Relaxed structures: Sr2HfSnO6

In Sr2HfSnO6 at 2.5 GPa, every O atom was replaced by S or Se. Each began in the structure of Sr2HfSnO6, and the atoms and the lattice relaxed at 2.5 GPa within its symmetry.

Sr2HfSnS6 (P4/mmm), at 2.5 GPa, relaxed in PBEsol (VASP):
{"group": "P4/mmm", "cell": {"a": 6.885, "c": 4.896}, "sites": [["Hf", "1a", 0, 0, 0], ["S", "1b", 0, 0, 0.5], ["S", "1d", 0.5, 0.5, 0.5], ["S", "4j", 0.2496, 0.2496, 0], ["Sn", "1c", 0.5, 0.5, 0], ["Sr", "2e", 0, 0.5, 0.5]]}

Sr2HfSnSe6 (P4/mmm), at 2.5 GPa, relaxed in PBEsol (VASP):
{"group": "P4/mmm", "cell": {"a": 7.26, "c": 5.112}, "sites": [["Hf", "1a", 0, 0, 0], ["Se", "1b", 0, 0, 0.5], ["Se", "1d", 0.5, 0.5, 0.5], ["Se", "4j", 0.2478, 0.2478, 0], ["Sn", "1c", 0.5, 0.5, 0], ["Sr", "2e", 0, 0.5, 0.5]]}
